Relaxed structures: Sr5Bi2O2

In Sr5Bi2O2, one Sr atom in 20 (12-fold site) was replaced by Sc, Ba or Lu. All runs used one cell of 36 atoms, in which the atoms and the lattice relaxed.

Sc substituting for Sr (12-fold site) in Sr5Bi2O2 (P4/mmm), 1 in 20, spin-polarized, relaxed in r2SCAN:
36
Lattice="0 10.0658 0.0013 -10.1794 0 0 5.0897 5.0341 10.0913" pbc="T T T"
Sr 0 0.194 0.014
Bi -7.721 7.547 0.097
Bi -2.457 7.547 0.097
O -5.089 4.968 2.393
O -5.089 10.087 2.413
O 0 10.79 2.434
O 0 4.654 2.467
Sr -5.089 2.429 2.842
Sr -7.512 4.92 2.758
Sr -2.667 4.92 2.758
Sr 0 7.128 2.839
Sr -5.089 7.625 2.801
Sr -7.743 10.153 2.784
Sr -2.435 10.153 2.784
Sc 0 2.636 3.056
Bi -2.482 2.53 5.033
Bi 2.483 2.53 5.033
Bi -2.507 7.538 4.973
Bi 2.508 7.538 4.973
Sr -5.089 7.538 7.137
Sr 0 12.585 7.234
Sr -2.529 5.044 7.292
Sr 2.53 5.044 7.292
Sr 0 7.556 7.251
Sr -2.538 10.058 7.262
Sr 2.539 10.058 7.262
Sr -5.089 12.595 7.327
O 0 5.014 7.676
O -5.089 5.058 7.692
O -5.089 10.047 7.664
O 0 10.091 7.656
Bi -2.478 7.559 9.99
Bi 2.479 7.559 9.99
Sr 0 5.032 10.087
Sr -5.089 9.865 10.062
Sr 0 10.073 10.059

Sc substituting for Sr (12-fold site) in Sr5Bi2O2 (P4/mmm), 1 in 20, spin-polarized, relaxed in PBEsol:
36
Lattice="0 9.9526 0.0051 -10.1304 0 0 5.0652 4.9814 9.9595" pbc="T T T"
Sr 0 0.201 0.017
Bi -7.687 7.462 0.084
Bi -2.443 7.462 0.084
O -5.065 4.926 2.374
O -5.065 9.968 2.397
O 0 10.692 2.424
O 0 4.589 2.454
Sr -7.464 4.883 2.704
Sr -2.665 4.883 2.704
Sr -7.7 10.026 2.734
Sr -2.429 10.026 2.734
Sr -5.065 2.401 2.798
Sr 0 7.041 2.806
Sr -5.065 7.537 2.77
Sc 0 2.613 3.059
Bi -2.456 2.505 4.95
Bi 2.457 2.505 4.95
Bi -2.494 7.455 4.909
Bi 2.495 7.455 4.909
Sr -5.065 7.456 7.035
Sr 0 7.471 7.149
Sr -2.519 4.991 7.212
Sr 2.52 4.991 7.212
Sr -2.526 9.946 7.181
Sr 2.527 9.946 7.181
Sr 0 12.447 7.164
Sr -5.065 12.454 7.225
O 0 9.976 7.546
O -5.065 5.003 7.586
O 0 4.964 7.566
O -5.065 9.938 7.557
Bi -2.461 7.477 9.875
Bi 2.462 7.477 9.875
Sr -5.065 9.744 9.934
Sr 0 9.963 9.926
Sr 0 14.93 9.961

Sc substituting for Sr (12-fold site) in Sr5Bi2O2 (P4/mmm), 1 in 20, spin-polarized, relaxed in r2SCAN+rVV10:
36
Lattice="0 10.0121 0.001 -10.1263 0 0 5.0631 5.007 10.0303" pbc="T T T"
Sr 0 0.177 0.017
Bi -7.676 7.507 0.084
Bi -2.449 7.507 0.084
O -5.063 4.963 2.387
O -5.063 10.031 2.408
O 0 10.694 2.429
O 0 4.64 2.456
Sr -7.491 4.9 2.743
Sr -2.634 4.9 2.743
Sr -5.063 2.43 2.823
Sr 0 7.131 2.812
Sr -5.063 7.562 2.789
Sr -7.684 10.091 2.768
Sr -2.441 10.091 2.768
Sc 0 2.608 3.019
Bi -2.493 7.498 4.947
Bi 2.494 7.498 4.947
Bi -2.465 2.516 4.998
Bi 2.466 2.516 4.998
Sr -5.063 7.503 7.099
Sr -2.523 5.015 7.248
Sr 2.524 5.015 7.248
Sr 0 7.508 7.207
Sr -2.52 10.005 7.218
Sr 2.521 10.005 7.218
Sr 0 12.521 7.192
Sr -5.063 12.521 7.264
O -5.063 5.029 7.639
O 0 4.992 7.626
O -5.063 9.996 7.61
O 0 10.034 7.606
Bi -2.472 7.518 9.946
Bi 2.473 7.518 9.946
Sr -5.063 9.824 10.003
Sr 0 10.022 10.002
Sr 0 15.013 10.03

Ba substituting for Sr (12-fold site) in Sr5Bi2O2 (P4/mmm), 1 in 20, relaxed in r2SCAN:
36
Lattice="0 10.2374 0 -10.1869 0 0 5.0934 5.1187 10.0995" pbc="T T T"
O -5.093 5.124 2.413
O 0 5.207 2.407
O 0 10.149 2.407
O -5.093 10.232 2.413
Sr -5.093 2.559 2.805
Ba 0 2.559 2.813
Sr -7.621 5.141 2.826
Sr -2.566 5.141 2.826
Sr -5.093 7.678 2.803
Sr 0 7.678 2.845
Sr -7.621 10.215 2.826
Sr -2.566 10.215 2.826
Bi -7.623 7.678 5.056
Bi -2.564 7.678 5.056
Bi -7.59 12.797 5.076
Bi -2.597 12.797 5.076
Sr -2.55 5.12 7.271
Sr 2.55 5.12 7.271
Sr -5.093 7.678 7.313
Sr 0 7.678 7.281
Sr -2.55 10.236 7.271
Sr 2.55 10.236 7.271
Sr -5.093 12.797 7.312
Sr 0 12.797 7.293
O -5.093 5.12 7.69
O 0 5.116 7.672
O -5.093 10.236 7.69
O 0 10.241 7.672
Sr 0 5.124 10.087
Bi -2.532 7.678 10.077
Bi 2.532 7.678 10.077
Sr 0 10.232 10.087
Sr -5.093 10.276 10.097
Bi -2.531 12.797 10.094
Bi 2.531 12.797 10.094
Sr -5.093 15.318 10.097

Ba substituting for Sr (12-fold site) in Sr5Bi2O2 (P4/mmm), 1 in 20, relaxed in PBEsol:
36
Lattice="0 10.1359 0 -10.0848 0 0 5.0424 5.0679 9.999" pbc="T T T"
O -5.042 5.073 2.393
O 0 5.15 2.389
O -5.042 10.131 2.393
O 0 10.053 2.389
Sr -5.042 2.534 2.774
Ba 0 2.534 2.787
Sr -7.545 5.088 2.795
Sr -2.54 5.088 2.795
Sr -5.042 7.602 2.772
Sr 0 7.602 2.816
Sr -7.545 10.116 2.795
Sr -2.54 10.116 2.795
Bi -7.546 7.602 5.005
Bi -2.539 7.602 5.005
Bi -7.515 12.67 5.025
Bi -2.57 12.67 5.025
Sr -2.524 5.069 7.2
Sr 2.524 5.069 7.2
Sr -5.042 7.602 7.242
Sr 0 7.602 7.209
Sr -2.524 10.134 7.2
Sr 2.524 10.134 7.2
Sr -5.042 12.67 7.245
Sr 0 12.67 7.223
O -5.042 5.07 7.608
O 0 5.065 7.59
O -5.042 10.134 7.608
O 0 10.139 7.59
Sr 0 5.074 9.986
Bi -2.508 7.602 9.978
Bi 2.508 7.602 9.978
Sr 0 10.13 9.986
Sr 5.042 10.17 9.997
Bi -2.506 12.67 9.994
Bi 2.506 12.67 9.994
Sr 5.042 15.169 9.997

Ba substituting for Sr (12-fold site) in Sr5Bi2O2 (P4/mmm), 1 in 20, relaxed in r2SCAN+rVV10:
36
Lattice="0 10.1865 0 -10.1352 0 0 5.0676 5.0932 10.0456" pbc="T T T"
O -5.068 5.098 2.405
O 0 5.18 2.4
O 0 10.1 2.4
O -5.068 10.182 2.405
Sr -5.068 2.547 2.789
Ba 0 2.547 2.799
Sr -7.583 5.113 2.812
Sr -2.552 5.113 2.812
Sr -5.068 7.64 2.788
Sr 0 7.64 2.831
Sr -7.583 10.166 2.812
Sr -2.552 10.166 2.812
Bi -7.584 7.64 5.028
Bi -2.551 7.64 5.028
Bi -7.551 12.733 5.05
Bi -2.585 12.733 5.05
Sr -2.537 5.095 7.231
Sr 2.537 5.095 7.231
Sr 0 7.64 7.24
Sr -2.537 10.185 7.231
Sr 2.537 10.185 7.231
Sr -5.068 7.64 7.273
Sr -5.068 12.733 7.277
Sr 0 12.733 7.252
O -5.068 5.095 7.643
O 0 5.09 7.625
O -5.068 10.184 7.643
O 0 10.19 7.625
Sr 0 5.098 10.033
Bi -2.519 7.64 10.023
Bi 2.519 7.64 10.023
Sr -5.068 10.222 10.043
Sr 0 10.182 10.033
Bi -2.519 12.733 10.041
Bi 2.519 12.733 10.041
Sr -5.068 15.244 10.043

Lu substituting for Sr (12-fold site) in Sr5Bi2O2 (P4/mmm), 1 in 20, relaxed in r2SCAN:
36
Lattice="0 10.098 -0.0005 -10.1979 0 0 5.099 5.0485 10.0381" pbc="T T T"
Sr -5.104 0.005 0.002
Sr -0.005 0.147 0.018
Bi -7.717 7.574 0.066
Bi -2.492 7.574 0.066
O -5.104 5.016 2.4
O -5.104 10.11 2.416
O -0.005 10.667 2.442
O -0.005 4.745 2.462
Sr -7.53 4.989 2.746
Sr -2.678 4.989 2.746
Sr -5.104 2.454 2.798
Sr -0.005 7.24 2.813
Sr -5.104 7.633 2.785
Sr -7.717 10.133 2.764
Sr -2.492 10.133 2.764
Lu -0.005 2.615 3.017
Bi -2.484 2.535 4.983
Bi 2.473 2.535 4.983
Bi -2.523 7.563 4.972
Bi 2.513 7.563 4.972
Sr -5.104 7.567 7.133
Sr -0.005 7.574 7.222
Sr -2.547 10.093 7.235
Sr 2.537 10.093 7.235
Sr -2.548 5.057 7.261
Sr 2.538 5.057 7.261
Sr -5.104 12.629 7.268
Sr -0.005 12.628 7.254
O -0.005 5.041 7.635
O -5.104 5.064 7.638
O -5.104 10.089 7.613
O -0.005 10.113 7.616
Bi -2.523 7.585 10.007
Bi 2.513 7.585 10.007
Sr -5.104 9.945 10.016
Sr -0.005 10.096 10.015

Lu substituting for Sr (12-fold site) in Sr5Bi2O2 (P4/mmm), 1 in 20, relaxed in PBEsol:
36
Lattice="0 10.0726 -0.0002 -10.0868 0 0 5.0434 5.0361 9.9049" pbc="T T T"
Sr -5.049 0.008 0.007
Sr -0.005 0.118 0.016
Bi -7.558 2.53 0.003
Bi -2.539 2.53 0.003
Bi -7.625 7.554 0.044
Bi -2.472 7.554 0.044
O -0.005 4.757 2.43
O -5.049 5.006 2.384
O -5.049 10.083 2.402
O -0.005 10.623 2.411
Sr -7.448 4.986 2.72
Sr -2.649 4.986 2.72
Sr -5.049 7.618 2.745
Sr -7.635 10.099 2.735
Sr -2.462 10.099 2.735
Sr -5.049 2.443 2.75
Sr -0.005 7.224 2.768
Lu -0.005 2.611 2.903
Bi -2.444 2.529 4.912
Bi 2.434 2.529 4.912
Bi -2.496 7.543 4.911
Bi 2.485 7.543 4.911
Sr -5.049 7.544 7.066
Sr -0.005 7.559 7.145
Sr -2.523 10.064 7.131
Sr 2.512 10.064 7.131
Sr -2.517 5.048 7.16
Sr 2.507 5.048 7.16
Sr -5.049 12.601 7.166
Sr -0.005 12.593 7.185
O -5.049 5.046 7.524
O -0.005 5.032 7.526
O -5.049 10.069 7.497
O -0.005 10.084 7.507
Sr -5.049 9.947 9.878
Sr -0.005 10.068 9.887

Lu substituting for Sr (12-fold site) in Sr5Bi2O2 (P4/mmm), 1 in 20, relaxed in r2SCAN+rVV10:
36
Lattice="0 10.0438 -0.0006 -10.1411 0 0 5.0706 5.0212 9.9701" pbc="T T T"
Sr -5.076 0.004 0.006
Sr -0.005 0.122 0.016
Bi -7.667 7.533 0.053
Bi -2.484 7.533 0.053
O -0.005 4.732 2.449
O -5.076 4.999 2.397
O -5.076 10.054 2.411
O -0.005 10.554 2.434
Sr -7.513 4.971 2.732
Sr -2.639 4.971 2.732
Sr -7.654 10.072 2.748
Sr -2.498 10.072 2.748
Sr -5.076 2.458 2.782
Sr -0.005 7.262 2.784
Sr -5.076 7.574 2.775
Lu -0.005 2.582 2.953
Bi -2.461 2.52 4.943
Bi 2.451 2.52 4.943
Bi -2.509 7.523 4.945
Bi 2.498 7.523 4.945
Sr -5.076 7.527 7.096
Sr -2.534 5.028 7.21
Sr 2.523 5.028 7.21
Sr -0.005 7.534 7.177
Sr -2.534 10.04 7.188
Sr 2.523 10.04 7.188
Sr -5.076 12.561 7.19
Sr -0.005 12.559 7.206
O -5.076 5.032 7.574
O -0.005 5.017 7.579
O -5.076 10.038 7.552
O -0.005 10.055 7.562
Sr -5.076 9.915 9.949
Bi -2.523 7.542 9.959
Bi 2.512 7.542 9.959
Sr -0.005 10.043 9.955
